Relaxed structures from a DFT study of interstitial N in Ga2O3 (R-3c)

They can include metastable forms and reference structures, such as a clean host or a free molecule. Learned potentials proposed many of the starting structures, and made any amorphous part.

A periodic cell (Ga76NO114, atomic moments summing to 0.8 μB), relaxed in r2SCAN:
191
Lattice="7.4783 10.0743 4.4812 12.4638 -1.4392 -4.4812 -4.9855 11.5135 -4.4812" pbc="T T T"
O 8.463 11.528 -7.858
O 8.242 8.515 -7.841
O 5.739 10.203 -7.843
Ga 7.484 10.085 -7.02
Ga 10.317 14.4 -6.821
Ga 7.473 7.205 -6.423
Ga 4.978 11.512 -6.436
Ga 9.996 11.513 -6.419
O 9.189 4.458 -5.625
O 6.491 5.763 -5.592
O 11.448 5.799 -5.634
O 4.232 7.068 -5.595
O 9.202 7.08 -5.599
O 1.736 8.764 -5.606
O 6.724 8.774 -5.603
O 11.708 8.767 -5.606
O 4.004 10.074 -5.606
O 8.996 10.084 -5.606
O 1.734 11.38 -5.605
O 6.732 11.397 -5.618
O 11.731 11.374 -5.57
O 4.221 13.078 -5.61
O 9.273 13.099 -5.581
O 6.473 14.389 -5.578
O 9.278 15.683 -5.593
O 11.636 14.449 -5.497
Ga 12.355 4.355 -4.857
Ga 7.466 4.315 -4.776
Ga -0.003 8.641 -4.786
Ga 4.986 8.638 -4.776
Ga 9.973 8.642 -4.779
Ga 2.501 12.941 -4.78
Ga 7.498 12.958 -4.791
Ga 9.993 17.271 -4.772
Ga 12.52 12.924 -4.734
Ga 12.341 1.332 -4.279
Ga 4.974 5.759 -4.175
Ga 9.922 5.779 -4.194
Ga -2.488 10.09 -4.196
Ga 2.494 10.072 -4.19
Ga 7.481 10.079 -4.193
Ga 12.47 10.059 -4.187
Ga 4.994 14.38 -4.191
Ga 12.475 18.707 -4.181
Ga 9.977 14.39 -4.106
O 8.424 -0.015 -3.371
O 10.637 1.283 -3.38
O 8.213 3.011 -3.361
O 5.948 4.318 -3.35
O 10.88 4.348 -3.393
O 3.241 5.624 -3.351
O 8.203 5.635 -3.363
O 13.217 5.585 -3.381
O 0.75 7.338 -3.377
O 5.735 7.329 -3.358
O 10.725 7.324 -3.367
O -1.513 8.648 -3.376
O 3.471 8.633 -3.362
O 8.46 8.638 -3.367
O 13.439 8.613 -3.363
O 5.746 9.94 -3.37
O 10.732 9.94 -3.36
O 0.757 9.952 -3.367
O -1.732 11.638 -3.356
O 3.262 11.631 -3.368
O 8.245 11.648 -3.373
O 1.014 12.935 -3.36
O 5.978 12.943 -3.366
O 3.266 14.251 -3.364
O 8.232 14.264 -3.359
O 5.747 15.956 -3.366
O 15.718 15.973 -3.361
O 8.467 17.262 -3.369
O 13.455 17.27 -3.352
O 10.73 18.575 -3.36
N 12.895 2.929 -3.34
O 13.224 11.627 -3.345
O 10.969 12.949 -3.342
O -1.6 14.198 -3.269
O 13.254 14.254 -3.326
O 10.74 15.963 -3.34
Ga -2.495 7.208 -2.553
Ga 4.965 2.885 -2.524
Ga 9.958 2.889 -2.546
Ga 2.483 7.196 -2.536
Ga 7.471 7.208 -2.537
Ga 12.461 7.164 -2.548
Ga 0.006 11.519 -2.533
Ga 4.996 11.506 -2.547
Ga 9.974 11.505 -2.531
Ga 14.955 11.499 -2.529
Ga 2.528 15.818 -2.535
Ga 7.477 15.835 -2.534
Ga 12.479 15.827 -2.523
Ga 9.959 20.138 -2.538
Ga 9.98 8.631 -1.952
Ga 14.941 8.622 -1.956
Ga 0.008 8.654 -1.967
Ga 7.478 12.948 -1.953
Ga 17.41 12.96 -1.979
Ga 4.991 17.274 -1.954
Ga 4.985 0.009 -1.948
Ga 2.459 4.309 -1.907
Ga 7.467 4.321 -1.947
Ga 12.497 4.295 -1.919
Ga 4.981 8.625 -1.945
Ga 2.501 12.938 -1.95
Ga 12.462 12.952 -1.921
Ga 9.976 17.269 -1.941
Ga 0.121 17.353 -1.935
O 1.468 2.811 -1.2
O -0.796 4.198 -1.214
O 1.686 5.917 -1.16
O 4.227 1.573 -1.114
O 6.496 2.874 -1.118
O 4.208 4.191 -1.091
O 9.205 4.185 -1.126
O 6.724 5.891 -1.118
O 11.719 5.862 -1.13
O 16.728 5.909 -1.093
O 4.002 7.186 -1.117
O 9.001 7.19 -1.127
O 13.976 7.173 -1.13
O 1.732 8.504 -1.124
O 6.728 8.508 -1.132
O 11.712 8.488 -1.126
O 16.674 8.494 -1.129
O 4.233 10.196 -1.125
O 9.22 10.2 -1.131
O 14.188 10.191 -1.123
O 1.522 11.501 -1.119
O 6.501 11.506 -1.137
O 11.482 11.507 -1.114
O 16.441 11.515 -1.134
O 4.235 12.814 -1.134
O 9.216 12.824 -1.126
O 14.191 12.816 -1.107
O 1.766 14.514 -1.112
O 6.728 14.522 -1.132
O 11.704 14.522 -1.11
O 4.02 15.828 -1.128
O 8.992 15.833 -1.124
O 6.727 17.145 -1.133
O 1.801 17.153 -1.106
O 4.245 18.846 -1.127
O 6.503 20.157 -1.128
Ga 2.49 1.458 -0.281
Ga 9.979 5.743 -0.301
Ga 5.004 5.762 -0.277
Ga 2.498 10.057 -0.297
Ga 7.481 10.075 -0.307
Ga 12.457 10.06 -0.295
Ga 17.38 10.055 -0.306
Ga 4.993 14.385 -0.316
Ga 9.966 14.395 -0.279
Ga 2.519 18.734 -0.283
Ga 5.034 2.871 0.295
Ga 2.501 7.162 0.303
Ga 7.516 7.203 0.287
Ga 12.47 7.186 0.287
Ga 4.978 11.504 0.278
Ga 9.971 11.515 0.294
Ga 14.934 11.513 0.301
Ga 2.511 15.838 0.301
Ga 7.472 15.841 0.286
O 1.695 4.374 0.729
O 5.789 4.447 1.126
O 8.48 5.753 1.115
O 5.816 7.108 1.133
O 10.735 7.065 1.111
O 3.249 8.753 1.115
O 8.255 8.775 1.111
O 13.212 8.758 1.116
O 5.968 10.075 1.108
O 10.952 10.076 1.115
O 3.244 11.373 1.115
O 8.221 11.377 1.092
O 13.204 11.387 1.125
O 5.728 13.076 1.083
O 10.717 13.085 1.124
O 3.47 14.381 1.112
O 8.454 14.401 1.1
O 5.729 15.716 1.092
O 3.632 5.847 1.182
Ga 9.981 8.637 1.943
Ga 4.991 8.652 1.94
Ga 7.465 12.958 1.886
Ga 7.486 10.073 2.52
O 6.658 11.622 3.33
O 6.512 8.648 3.367
O 9.219 9.953 3.358

A periodic cell (Ga76NO114, charge +2, atomic moments summing to 0.8 μB), relaxed in r2SCAN:
191
Lattice="7.4783 10.0743 4.4812 12.4638 -1.4392 -4.4812 -4.9855 11.5135 -4.4812" pbc="T T T"
O 8.226 8.498 -7.826
O 5.74 10.192 -7.814
O 8.463 11.493 -7.799
Ga 7.474 10.06 -6.988
Ga 7.469 7.198 -6.417
Ga 4.996 11.507 -6.402
Ga 9.966 11.509 -6.398
O 9.214 4.446 -5.591
O 11.491 5.727 -5.614
O 6.497 5.761 -5.589
O 4.219 7.065 -5.582
O 9.214 7.067 -5.593
O 1.755 8.8 -5.624
O 6.728 8.76 -5.582
O 11.716 8.756 -5.598
O 4.011 10.08 -5.596
O 8.991 10.072 -5.576
O 1.743 11.401 -5.607
O 6.729 11.381 -5.572
O 11.708 11.382 -5.595
O 4.241 13.082 -5.583
O 9.209 13.09 -5.593
O 6.502 14.385 -5.584
O 11.476 14.397 -5.607
O 9.216 15.702 -5.6
Ga 7.476 4.313 -4.774
Ga 4.995 8.646 -4.778
Ga 9.978 8.636 -4.769
Ga 0.028 8.757 -4.797
Ga 2.503 12.961 -4.769
Ga 12.468 12.953 -4.78
Ga 9.976 17.271 -4.771
Ga 12.316 4.28 -4.662
Ga 7.479 12.948 -4.748
Ga 5.004 5.76 -4.186
Ga 9.936 5.774 -4.179
Ga -2.509 10.06 -4.173
Ga 2.51 10.116 -4.201
Ga 7.489 10.08 -4.162
Ga 12.466 10.067 -4.183
Ga 4.982 14.397 -4.168
Ga 9.977 14.391 -4.182
Ga 12.464 18.705 -4.166
Ga 12.464 1.402 -4.105
O 8.465 0.001 -3.355
O 8.232 3.006 -3.355
O 13.214 3.011 -3.375
O 5.975 4.319 -3.359
O 3.23 5.578 -3.373
O 8.22 5.633 -3.351
O 13.236 5.592 -3.42
O 10.73 7.317 -3.364
O 0.796 7.479 -3.436
O -1.509 8.639 -3.356
O 13.454 8.61 -3.382
O 3.498 8.675 -3.373
O 10.732 9.938 -3.356
O 0.775 9.996 -3.361
O 13.219 11.635 -3.363
O 3.266 11.66 -3.353
O 0.99 12.958 -3.352
O 10.95 12.953 -3.355
O -1.733 14.26 -3.35
O 3.247 14.268 -3.355
O 13.218 14.257 -3.368
O 5.739 15.973 -3.362
O 15.689 15.961 -3.352
O 8.465 17.272 -3.364
O 10.724 18.576 -3.364
O 10.722 1.297 -3.327
O 10.914 4.333 -3.314
O 5.724 7.326 -3.336
O 8.462 8.634 -3.347
O 5.754 9.948 -3.344
O -1.741 11.631 -3.343
O 8.24 11.657 -3.331
O 5.977 12.975 -3.327
O 8.245 14.268 -3.338
O 10.717 15.956 -3.341
O 13.434 17.268 -3.35
N 0.594 5.207 -2.656
Ga 2.541 7.241 -2.645
Ga 7.475 15.837 -2.58
Ga 5.097 2.832 -2.547
Ga 9.95 2.863 -2.505
Ga 14.956 2.871 -2.524
Ga -2.526 7.218 -2.52
Ga 7.473 7.205 -2.527
Ga 12.461 7.185 -2.544
Ga 0.001 11.528 -2.526
Ga 5 11.517 -2.529
Ga 9.98 11.509 -2.537
Ga 14.951 11.501 -2.539
Ga 2.486 15.831 -2.53
Ga 12.468 15.828 -2.54
Ga 9.974 20.156 -2.547
Ga 4.993 0.011 -1.958
Ga -0.001 8.637 -1.955
Ga 12.483 12.932 -1.962
Ga 17.415 12.948 -1.951
Ga 4.951 17.293 -1.975
Ga 2.686 4.026 -1.93
Ga 7.491 4.334 -1.938
Ga 12.463 4.305 -1.897
Ga 4.982 8.632 -1.938
Ga 9.969 8.64 -1.94
Ga 14.957 8.64 -1.939
Ga 2.501 12.956 -1.942
Ga 7.478 12.975 -1.914
Ga 0.007 17.267 -1.932
Ga 9.969 17.289 -1.946
O 1.404 5.57 -1.589
O 6.715 17.261 -1.192
O 4.236 1.577 -1.119
O 1.517 2.804 -1.068
O 6.517 2.882 -1.116
O -0.821 4.116 -1.057
O 4.297 4.179 -1.093
O 9.217 4.191 -1.109
O 6.712 5.893 -1.113
O 11.716 5.886 -1.129
O 16.684 5.874 -1.131
O 3.914 7.138 -1.141
O 8.983 7.202 -1.123
O 13.976 7.18 -1.145
O 1.746 8.421 -1.121
O 6.704 8.504 -1.103
O 11.711 8.499 -1.133
O 16.69 8.493 -1.103
O 4.226 10.191 -1.116
O 9.21 10.217 -1.114
O 14.197 10.197 -1.128
O 1.515 11.513 -1.12
O 6.5 11.527 -1.097
O 11.481 11.511 -1.13
O 16.469 11.493 -1.116
O 4.237 12.823 -1.109
O 14.208 12.817 -1.121
O 9.212 12.864 -1.066
O 1.738 14.519 -1.119
O 11.751 14.519 -1.142
O 6.729 14.575 -1.081
O 3.995 15.841 -1.138
O 8.959 15.855 -1.065
O 1.735 17.139 -1.116
O 4.221 18.844 -1.117
O 6.488 20.19 -1.125
Ga 10.044 14.431 -0.39
Ga 4.988 5.768 -0.274
Ga 9.968 5.769 -0.306
Ga 2.486 10.083 -0.31
Ga 7.473 10.073 -0.285
Ga 12.464 10.065 -0.309
Ga 17.428 10.054 -0.259
Ga 4.963 14.403 -0.301
Ga 2.492 18.692 -0.275
Ga 2.512 1.385 -0.246
Ga 7.309 16.09 0.167
Ga 4.996 2.867 0.32
Ga 7.471 7.192 0.297
Ga 12.464 7.2 0.289
Ga 4.976 11.514 0.3
Ga 9.977 11.498 0.288
Ga 14.977 11.508 0.281
Ga 2.49 15.827 0.296
Ga 2.534 7.297 0.379
O 5.726 4.458 1.133
O 3.406 5.751 1.052
O 8.448 5.756 1.114
O 5.715 7.069 1.116
O 10.718 7.077 1.097
O 3.283 8.811 1.134
O 8.232 8.752 1.124
O 13.221 8.761 1.112
O 5.973 10.084 1.139
O 10.959 10.073 1.114
O 3.245 11.382 1.119
O 8.25 11.355 1.145
O 13.249 11.354 1.105
O 10.818 13.044 1.095
O 5.746 13.081 1.147
O 3.467 14.38 1.121
O 5.646 15.751 1.062
O 8.531 14.15 1.264
Ga 9.978 8.638 1.941
Ga 5.006 8.646 1.976
Ga 7.367 12.751 2.077
Ga 7.497 9.999 2.552
O 6.49 8.605 3.375
O 9.218 9.921 3.377
O 6.724 11.554 3.432

A periodic cell (Ga76NO114, charge +4, atomic moments summing to 0.8 μB), relaxed in r2SCAN:
191
Lattice="7.4783 10.0743 4.4812 12.4638 -1.4392 -4.4812 -4.9855 11.5135 -4.4812" pbc="T T T"
O 5.738 10.214 -7.856
O 8.434 11.573 -7.852
O 8.237 8.526 -7.842
Ga 7.486 10.098 -7.027
Ga 7.476 7.221 -6.43
Ga 4.97 11.477 -6.436
Ga 9.98 11.55 -6.443
O 9.265 4.461 -5.588
O 6.533 5.759 -5.607
O 11.501 5.819 -5.638
O 4.262 7.063 -5.597
O 9.236 7.102 -5.632
O 1.703 8.712 -5.609
O 6.73 8.776 -5.604
O 11.691 8.801 -5.613
O 3.984 10.047 -5.614
O 8.986 10.122 -5.607
O 1.725 11.364 -5.603
O 6.702 11.362 -5.609
O 11.711 11.406 -5.612
O 4.24 13.052 -5.581
O 9.209 13.131 -5.633
O 6.51 14.332 -5.573
O 11.51 14.414 -5.582
O 9.264 15.74 -5.575
Ga 7.482 15.827 -5.054
Ga 7.513 4.325 -4.778
Ga 5.002 8.633 -4.779
Ga -0.03 8.689 -4.796
Ga 9.961 8.687 -4.789
Ga 2.477 12.938 -4.782
Ga 7.493 12.868 -4.787
Ga 12.491 12.946 -4.78
Ga 10.04 17.321 -4.785
Ga 12.407 1.416 -4.278
Ga 9.988 5.821 -4.278
Ga 5.031 5.752 -4.197
Ga -2.503 10.113 -4.195
Ga 2.5 10.072 -4.197
Ga 7.474 10.061 -4.188
Ga 12.471 10.063 -4.191
Ga 12.484 18.71 -4.193
Ga 4.961 14.329 -4.146
Ga 10.043 14.402 -4.149
N 12.468 4.318 -3.603
O 8.218 14.386 -3.483
O 5.863 15.916 -3.482
O 8.368 17.192 -3.48
O 8.464 0.001 -3.36
O 10.741 1.337 -3.369
O 8.307 3.01 -3.368
O 6.011 4.312 -3.37
O 3.27 5.597 -3.398
O 8.305 5.622 -3.37
O 5.764 7.319 -3.361
O 10.751 7.304 -3.37
O 3.478 8.633 -3.377
O 8.476 8.636 -3.374
O 13.414 8.578 -3.369
O -1.491 8.663 -3.399
O 0.759 9.925 -3.367
O 5.743 9.937 -3.364
O 10.732 9.947 -3.36
O 3.24 11.639 -3.37
O 13.224 11.636 -3.368
O -1.747 11.682 -3.37
O 8.245 11.671 -3.368
O 0.977 12.958 -3.37
O 10.961 12.955 -3.357
O -1.768 14.322 -3.369
O 3.249 14.258 -3.357
O 13.235 14.257 -3.369
O 15.719 15.966 -3.375
O 13.457 17.276 -3.364
O 10.705 18.573 -3.369
O 13.081 3.158 -3.314
O 11.156 4.366 -3.313
O 13.165 5.429 -3.315
O 0.74 7.202 -3.253
O 5.986 12.93 -3.333
O 10.743 15.987 -3.333
Ga 2.562 7.182 -2.587
Ga -2.511 7.258 -2.585
Ga 9.991 2.816 -2.451
Ga 5.024 2.881 -2.542
Ga 15.008 2.926 -2.457
Ga 7.501 7.181 -2.544
Ga 12.406 7.215 -2.453
Ga -0.012 11.541 -2.546
Ga 4.968 11.489 -2.535
Ga 9.989 11.525 -2.536
Ga 14.944 11.488 -2.54
Ga 2.499 15.816 -2.534
Ga 12.501 15.83 -2.537
Ga 9.959 20.156 -2.54
Ga 7.484 15.83 -2.411
Ga 7.51 4.299 -1.962
Ga 5.011 8.631 -1.953
Ga 14.928 8.624 -1.96
Ga 9.954 8.67 -1.954
Ga 2.479 12.931 -1.95
Ga 0.047 17.271 -1.952
Ga 4.975 0.029 -1.948
Ga 2.57 4.263 -1.949
Ga 0.013 8.723 -1.948
Ga 7.453 12.901 -1.939
Ga 17.371 12.918 -1.947
Ga 12.498 12.951 -1.947
Ga 4.96 17.32 -1.941
Ga 10.033 17.273 -1.939
Ga 0.002 5.753 -1.685
O -0.815 4.166 -1.156
O 9.265 4.173 -1.15
O 1.788 5.843 -1.158
O 4.029 7.165 -1.153
O 13.944 7.164 -1.15
O 4.217 1.598 -1.125
O 1.481 2.911 -1.109
O 6.521 2.872 -1.13
O 4.276 4.189 -1.13
O 6.769 5.872 -1.127
O 11.659 5.905 -1.092
O 16.727 5.878 -1.129
O 8.988 7.227 -1.128
O 1.729 8.459 -1.109
O 6.731 8.497 -1.125
O 11.682 8.514 -1.099
O 16.663 8.476 -1.129
O 4.217 10.178 -1.126
O 9.205 10.24 -1.133
O 14.187 10.193 -1.129
O 1.5 11.488 -1.128
O 6.481 11.492 -1.115
O 11.476 11.538 -1.12
O 16.452 11.478 -1.13
O 4.211 12.792 -1.132
O 14.236 12.824 -1.125
O 9.19 12.883 -1.127
O 1.766 14.521 -1.12
O 6.718 14.506 -1.125
O 11.749 14.521 -1.132
O 4.076 15.827 -1.125
O 9.013 15.831 -1.125
O 1.779 17.136 -1.13
O 6.718 17.155 -1.127
O 4.223 18.866 -1.116
O 6.484 20.183 -1.133
Ga 2.474 1.463 -0.298
Ga 5.039 5.746 -0.306
Ga 9.901 5.788 -0.307
Ga 2.485 10.045 -0.298
Ga 17.42 10.037 -0.308
Ga 7.469 10.065 -0.299
Ga 12.463 10.1 -0.298
Ga 4.96 14.335 -0.314
Ga 10.038 14.393 -0.311
Ga 2.494 18.727 -0.295
Ga 2.546 7.155 0.202
Ga 7.484 15.831 0.158
Ga 4.976 2.885 0.292
Ga 7.475 7.209 0.291
Ga 12.428 7.249 0.334
Ga 4.959 11.481 0.285
Ga 9.969 11.511 0.285
Ga 14.972 11.523 0.294
Ga 2.499 15.84 0.288
O 5.746 4.448 1.122
O 8.484 5.737 1.113
O 3.449 5.753 1.11
O 5.741 7.054 1.107
O 10.703 7.063 1.148
O 3.213 8.711 1.11
O 8.231 8.771 1.115
O 13.22 8.77 1.123
O 5.953 10.063 1.118
O 10.955 10.087 1.113
O 3.224 11.354 1.112
O 8.234 11.384 1.103
O 13.232 11.389 1.113
O 5.709 13.082 1.083
O 10.715 13.092 1.116
O 3.495 14.403 1.116
O 8.364 14.471 1.232
O 5.867 15.746 1.233
Ga 4.965 8.625 1.934
Ga 9.959 8.663 1.946
Ga 7.436 12.9 1.896
Ga 7.467 10.058 2.526
O 6.69 11.639 3.329
O 6.491 8.635 3.355
O 9.201 9.97 3.356

A periodic cell (Ga32NO48, charge -1), relaxed in r2SCAN:
81
Lattice="-4.9855 -8.6352 0 -9.971 0 0 -4.9855 -2.8784 -8.9624" pbc="T T T"
Ga -14.942 -8.628 -8.67
Ga -9.904 -8.597 -8.746
Ga -12.494 -4.281 -8.672
Ga -7.487 -4.29 -8.67
N -11.722 -8.492 -8.171
O -8.945 -10.093 -7.893
O -9.203 -7.024 -7.868
O -6.525 -5.739 -7.856
O -11.695 -2.731 -7.857
O -13.97 -10.05 -7.789
O -16.686 -8.748 -7.849
O -14.263 -7.024 -7.848
O -11.476 -5.665 -7.85
O -14.225 -4.405 -7.845
O -9.218 -4.419 -7.849
O -6.74 -2.768 -7.819
Ga -12.49 -7.129 -7.07
O -11.133 -9.144 -7
Ga -7.488 -7.185 -7.032
Ga -9.983 -2.866 -7.024
Ga -5.018 -2.825 -6.964
Ga -17.46 -10.074 -6.446
Ga -14.987 -5.741 -6.443
Ga -9.98 -5.729 -6.439
Ga -12.506 -10.141 -6.271
O -15.724 -10.199 -5.603
O -13.255 -8.487 -5.602
O -8.287 -8.519 -5.626
O -15.972 -7.197 -5.617
O -10.977 -7.096 -5.559
O -13.241 -5.874 -5.633
O -8.254 -5.89 -5.611
O -10.743 -4.169 -5.606
O -5.755 -4.244 -5.57
O -13.43 -2.877 -5.611
O -8.493 -2.927 -5.566
O -5.752 -1.774 -5.329
Ga -10.059 -8.664 -4.875
Ga -14.979 -8.619 -4.794
Ga -7.478 -4.351 -4.751
Ga -12.471 -4.316 -4.803
Ga -12.469 -7.177 -4.209
Ga -7.523 -7.221 -4.205
Ga -9.989 -2.884 -4.177
Ga -4.98 -2.91 -4.072
O -11.502 -8.626 -3.381
O -6.505 -8.639 -3.39
O -14.201 -7.318 -3.392
O -9.243 -7.333 -3.386
O -6.754 -5.659 -3.368
O -11.72 -5.612 -3.36
O -9.017 -4.323 -3.363
O -3.985 -4.347 -3.382
O -11.717 -2.998 -3.361
O -9.214 -1.311 -3.371
O -6.766 -3.044 -3.319
O -4.209 -1.31 -3.313
Ga -5.008 -5.771 -2.572
Ga -9.984 -5.764 -2.549
Ga -7.47 -1.439 -2.538
Ga -2.486 -1.422 -2.527
Ga -14.947 -8.64 -1.969
Ga -9.95 -8.624 -1.98
Ga -12.464 -4.303 -1.956
Ga -7.491 -4.313 -1.933
O -5.685 -4.367 -1.271
O -5.712 -7.085 -1.183
O -8.505 -5.748 -1.164
O -13.211 -8.764 -1.149
O -8.219 -8.722 -1.109
O -10.726 -7.07 -1.125
O -13.424 -5.756 -1.141
O -10.744 -4.435 -1.124
O -8.25 -2.741 -1.101
O -3.249 -2.733 -1.124
O -10.951 -1.431 -1.14
O -5.966 -1.408 -1.14
Ga -12.45 -7.199 -0.307
Ga -7.446 -7.146 -0.267
Ga -9.994 -2.865 -0.292
Ga -5.003 -2.85 -0.31

A periodic cell (Ga32NO48, charge +1, atomic moments summing to 1.6 μB), relaxed in r2SCAN:
81
Lattice="-4.9855 -8.6352 0 -9.971 0 0 -4.9855 -2.8784 -8.9624" pbc="T T T"
Ga -14.975 -8.658 -8.683
Ga -9.956 -8.651 -8.71
Ga -7.566 -4.244 -8.685
Ga -12.431 -4.248 -8.62
O -13.971 -10.064 -7.873
O -8.984 -10.099 -7.893
O -11.703 -8.75 -7.903
O -14.248 -7.052 -7.878
O -9.227 -7.069 -7.884
O -11.498 -5.748 -7.9
O -14.21 -4.478 -7.911
O -9.259 -4.432 -7.869
O -11.687 -2.715 -7.856
O -6.729 -2.726 -7.856
O -16.706 -8.772 -7.85
O -6.614 -5.697 -7.773
Ga -12.471 -7.193 -7.079
Ga -4.982 -2.889 -7.064
Ga -7.514 -7.222 -7.027
Ga -9.957 -2.856 -7.018
Ga -12.441 -10.06 -6.467
Ga -9.968 -5.754 -6.463
Ga -17.436 -10.077 -6.448
Ga -14.938 -5.773 -6.391
O -13.207 -8.496 -5.66
O -10.941 -7.195 -5.661
O -15.695 -10.212 -5.619
O -10.71 -10.201 -5.636
O -8.226 -8.52 -5.628
O -15.927 -7.219 -5.638
O -13.193 -5.878 -5.645
O -8.24 -5.908 -5.628
O -10.711 -4.188 -5.629
O -5.713 -4.184 -5.646
O -13.423 -2.89 -5.647
O -8.438 -2.875 -5.642
Ga -7.46 -4.33 -4.888
Ga -14.933 -8.642 -4.817
Ga -9.954 -8.627 -4.826
Ga -12.432 -4.306 -4.802
Ga -12.436 -7.175 -4.262
Ga -7.462 -7.234 -4.225
Ga -9.932 -2.891 -4.211
Ga -4.953 -2.878 -4.236
O -6.62 -5.679 -3.469
O -6.466 -8.66 -3.392
O -11.422 -8.579 -3.43
O -14.146 -7.363 -3.403
O -9.183 -7.322 -3.39
O -11.691 -5.623 -3.401
O -8.94 -4.381 -3.429
O -3.977 -4.324 -3.407
O -11.66 -3.012 -3.361
O -6.698 -3.025 -3.415
O -9.137 -1.303 -3.418
O -4.212 -1.313 -3.394
Ga -7.343 -1.369 -2.674
Ga -9.978 -5.771 -2.555
Ga -4.895 -5.815 -2.586
Ga -2.484 -1.444 -2.558
Ga -7.323 -4.534 -2.122
Ga -14.948 -8.673 -1.967
Ga -9.932 -8.617 -1.982
Ga -12.491 -4.327 -1.987
N -9.083 -2.854 -1.604
O -13.19 -8.851 -1.158
O -5.731 -7.083 -1.171
O -13.434 -5.797 -1.165
O -8.444 -5.749 -1.174
O -5.679 -4.485 -1.185
O -5.947 -1.421 -1.171
O -8.243 -8.739 -1.143
O -10.721 -7.083 -1.15
O -10.839 -4.526 -1.072
O -7.885 -2.906 -1.13
O -3.257 -2.751 -1.145
O -11.044 -1.384 -1.093
Ga -12.455 -7.208 -0.333
Ga -7.464 -7.185 -0.325
Ga -4.994 -2.89 -0.342
Ga -10.306 -2.91 -0.144

A periodic cell (Ga32NO48, atomic moments summing to 0.8 μB), relaxed in r2SCAN:
81
Lattice="-4.9855 -8.6352 0 -9.971 0 0 -4.9855 -2.8784 -8.9624" pbc="T T T"
Ga -12.269 -4.316 -8.766
Ga -14.991 -8.576 -8.673
Ga -10.008 -8.595 -8.682
Ga -7.5 -4.279 -8.684
N -14.577 -4.124 -8.163
O -16.715 -8.726 -7.851
O -11.745 -8.716 -7.852
O -9.205 -7.049 -7.861
O -11.401 -5.799 -7.888
O -9.23 -4.413 -7.86
O -11.699 -2.699 -7.89
O -14.038 -10.011 -7.848
O -9.012 -9.99 -7.835
O -14.237 -6.997 -7.841
O -6.522 -5.719 -7.823
O -6.857 -2.667 -7.843
O -13.549 -4.595 -7.379
Ga -7.503 -7.173 -7.023
Ga -12.487 -7.143 -7.019
Ga -9.992 -2.847 -7.033
Ga -5.123 -2.697 -6.991
Ga -17.478 -10.041 -6.437
Ga -12.56 -10.018 -6.439
Ga -15 -5.795 -6.353
Ga -9.988 -5.738 -6.444
O -15.748 -10.184 -5.612
O -10.816 -10.156 -5.595
O -13.274 -8.48 -5.597
O -8.271 -8.473 -5.609
O -15.983 -7.201 -5.589
O -10.973 -7.17 -5.608
O -8.262 -5.857 -5.607
O -10.781 -4.172 -5.639
O -5.76 -4.171 -5.619
O -8.505 -2.856 -5.607
O -13.505 -2.788 -5.574
O -13.257 -5.939 -5.501
Ga -14.995 -8.629 -4.757
Ga -10.001 -8.604 -4.791
Ga -12.524 -4.285 -4.824
Ga -7.506 -4.289 -4.793
Ga -12.49 -7.172 -4.165
Ga -7.517 -7.171 -4.191
Ga -10.016 -2.869 -4.213
Ga -5.004 -2.85 -4.181
O -11.513 -8.61 -3.366
O -6.537 -8.603 -3.383
O -9.249 -7.291 -3.372
O -11.724 -5.596 -3.362
O -6.749 -5.604 -3.371
O -9.02 -4.288 -3.371
O -4.04 -4.299 -3.374
O -11.749 -2.991 -3.401
O -6.747 -2.989 -3.387
O -9.255 -1.302 -3.366
O -4.266 -1.268 -3.377
O -14.231 -7.323 -3.335
Ga -7.511 -1.423 -2.584
Ga -2.53 -1.414 -2.575
Ga -9.996 -5.725 -2.542
Ga -5.012 -5.743 -2.54
Ga -9.992 -8.592 -1.964
Ga -12.486 -4.3 -1.986
Ga -7.495 -4.293 -1.961
Ga -14.984 -8.614 -1.943
O -5.928 -1.453 -1.179
O -11.047 -1.413 -1.215
O -13.213 -8.756 -1.134
O -8.276 -8.726 -1.138
O -5.771 -7.053 -1.109
O -10.754 -7.031 -1.137
O -13.464 -5.734 -1.141
O -8.486 -5.714 -1.126
O -10.752 -4.409 -1.137
O -5.755 -4.437 -1.149
O -8.226 -2.716 -1.127
O -3.255 -2.737 -1.144
Ga -10.014 -2.83 -0.376
Ga -12.488 -7.161 -0.304
Ga -7.525 -7.161 -0.303
Ga -4.945 -2.898 -0.315
